Relaxed structures: CuInO2

Hydrostatic pressure was applied to CuInO2. The atoms and the lattice relaxed at each pressure.

CuInO2 (P4mm), at 1.5 GPa, relaxed in PBE (Quantum ESPRESSO) (doubtful):
{"group": "P4mm", "cell": {"a": 3.974, "c": 3.187}, "sites": [["Cu", "1a", 0, 0, 0.1398], ["In", "1b", 0.5, 0.5, 0.7188], ["O", "2c", 0, 0.5, 0.0707]]}

CuInO2 (P4mm), at 3 GPa, relaxed in PBE (Quantum ESPRESSO):
{"group": "P4mm", "cell": {"a": 3.959, "c": 3.13}, "sites": [["Cu", "1a", 0, 0, 0.1418], ["In", "1b", 0.5, 0.5, 0.7016], ["O", "2c", 0, 0.5, 0.0783]]}

CuInO2 (P4mm), at 6 GPa, relaxed in PBE (Quantum ESPRESSO):
{"group": "P4mm", "cell": {"a": 3.936, "c": 3.04}, "sites": [["Cu", "1a", 0, 0, 0.1414], ["In", "1b", 0.5, 0.5, 0.6679], ["O", "2c", 0, 0.5, 0.0953]]}
